Relaxed structures: ZnTe

The amount of I in strained ZnTe was varied, by putting it in place of one Te atom in cells of 32, 16 and 8 atoms. In each cell the atoms and the lattice normal to the strained plane relaxed.

I substituting for Te in ZnTe (I-4m2), under -1.2% of biaxial strain in the (001) plane, 6.25% I, relaxed in PBE (VASP):
{"group": "I-42m", "cell": {"a": 12.213, "c": 12.709}, "sites": [["I", "2a", 0, 0, 0], ["Te", "2b", 0, 0, 0.5], ["Te", "4c", 0, 0.5, 0], ["Te", "8i", 0.2498, 0.2498, 0.5014], ["Te", "16j", 0.0019, 0.2512, 0.2514], ["Zn", "8i", 0.1247, 0.1247, 0.3765], ["Zn", "8i", 0.1345, 0.1345, 0.8647], ["Zn", "16j", 0.124, 0.3757, 0.6243]]}

I substituting for Te in ZnTe (I-4m2), under -1.2% of biaxial strain in the (001) plane, 12.5% I, relaxed in PBE (VASP):
{"group": "I-4m2", "cell": {"a": 8.636, "c": 12.884}, "sites": [["I", "2a", 0, 0, 0], ["Te", "2b", 0, 0, 0.5], ["Te", "4f", 0, 0.5, 0.5002], ["Te", "8h", 0.2463, 0.2537, 0.75], ["Zn", "8i", 0, 0.2484, 0.6226], ["Zn", "8i", 0, 0.2657, 0.1345]]}

I substituting for Te in ZnTe (I-4m2), under -1.2% of biaxial strain in the (001) plane, 25% I, relaxed in PBE (VASP):
{"group": "I-42m", "cell": {"a": 6.106, "c": 13.346}, "sites": [["I", "2a", 0, 0, 0], ["Te", "2b", 0, 0, 0.5], ["Te", "4d", 0, 0.5, 0.25], ["Zn", "8i", 0.234, 0.234, 0.368]]}
